Crystal record: BeHg2ZnTe4 (R3m)

BeHg2ZnTe4 was derived from MgHg2ZnS4 (R3m; itself made from ZnS by substitution) by replacing S by Te, then replacing Mg by Be.

How was it computed?
The geometry is from HSE06 (VASP, 450 eV cutoff) under symmetry constraints. Values from r2SCAN (VASP) and the machine-learned potential MACE-MPA-0 follow a separate relaxation.

Computing times, on virtual CPUs of a shared Intel Xeon server
Method | k-points | One run
HSE06 (VASP) | 3×3×3 | 5.3 min on 6 CPUs
r2SCAN (VASP) | 6×6×6 | 3.7 min on 4 CPUs
TM (VASP) | 6×6×6 | 7 min on 2 CPUs
G0W0@r2SCAN (VASP) | 3×3×3 | 31 min on 16 CPUs
evGW0@r2SCAN (VASP) | 3×3×3 | 38 min on 16 CPUs
MACE-MPA-0 | n/a | under 1 s on 1 CPU
One run is the wall time to compute the 8-atom cell from scratch, at fixed geometry with those k-points, plus any analysis of its bands, orbitals and charges, which differs between methods. Semilocal runs correct the energies, forces and stresses of HSE06 (VASP) for a coarse k-mesh, and a single run's time leaves them out.

Spin-orbit coupling is left out of the properties listed below, though the crystal holds Hg and Te. The HSE06 k-mesh is coarse, which can put its gap about 0.1 eV off.

What does the calculation predict?
Band gap (eV): HSE06 gives 1.04, r2SCAN gives 0.56
Formation energy (eV/atom): HSE06 gives −0.348, r2SCAN gives −0.289, MACE-MPA-0 gives −0.238
Volume per atom (Å³): HSE06 gives 30.37, r2SCAN gives 30.42, MACE-MPA-0 gives 31.37
Bulk modulus (GPa): MACE-MPA-0 gives 42
Harmonic-mean electron mass (m_e): r2SCAN gives 0.060
Harmonic-mean hole mass (m_e): r2SCAN gives 0.14

In HSE06 the gap is direct; the valence edge is mainly Te p; the conduction edge is mainly Te s and Hg s. The self-consistent evGW0@r2SCAN in the program VASP gives a band gap of 1.15 eV. PBEsol in the program VASP disagrees on the band gap, giving 0.19 eV.

What is known of its stability?
At 0 K, MACE-MPA-0 finds no imaginary vibration in a supercell of 32 atoms.

Where are the atoms?
The crystal is trigonal (R3m). Its primitive cell in extended XYZ format, in Å:
8
Lattice="2.2 3.8105 0 2.2 -3.8105 0 0 2.5403 -14.4905" pbc="T T T"
Be 2.2 3.811 -0.012
Te 2.2 3.811 -2.428
Te 2.2 -1.27 -6.369
Te 2.2 1.27 -9.87
Te 2.2 3.811 -13.829
Zn 2.2 1.27 -7.227
Hg 2.2 -1.27 -3.576
Hg 2.2 3.811 -11.029